Relaxed structures: Mn2NiCdSb2

Biaxial strain was applied to Mn2NiCdSb2 in the (10-10) plane. Positive strain is tensile. Indices refer to the conventional cell of the ordered crystal (R3m). The atoms and the rest of the lattice relaxed, so that the only stress is the imposed one.

Mn2NiCdSb2 (R3m), -1% biaxial strain in the (10-10) plane, spin-polarized, relaxed in PBEsol (VASP):
{"group": "Cm", "cell": {"a": 6.993, "b": 3.948, "c": 8.937, "beta": 105.42}, "sites": [["Cd", "2a", 0.3752, 0.5, 0.6273], ["Mn", "2a", 0.2464, 0.5, 0.2442], ["Mn", "2a", 0.2735, 0, 0.8273], ["Ni", "2a", 0.3734, 0, 0.1212], ["Sb", "2a", 0.0086, 0, 0.0191], ["Sb", "2a", 0.4729, 0, 0.4108]]}

Mn2NiCdSb2 (R3m), -3% biaxial strain in the (10-10) plane, other dimensions held, spin-polarized, relaxed in PBEsol (VASP):
{"group": "Cm", "cell": {"a": 6.908, "b": 3.868, "c": 8.75, "beta": 105.26}, "sites": [["Cd", "2a", 0.3751, 0.5, 0.6285], ["Mn", "2a", 0.2463, 0.5, 0.246], ["Mn", "2a", 0.2714, 0, 0.8236], ["Ni", "2a", 0.3738, 0, 0.1221], ["Sb", "2a", 0.0085, 0, 0.0142], ["Sb", "2a", 0.4749, 0, 0.4156]]}
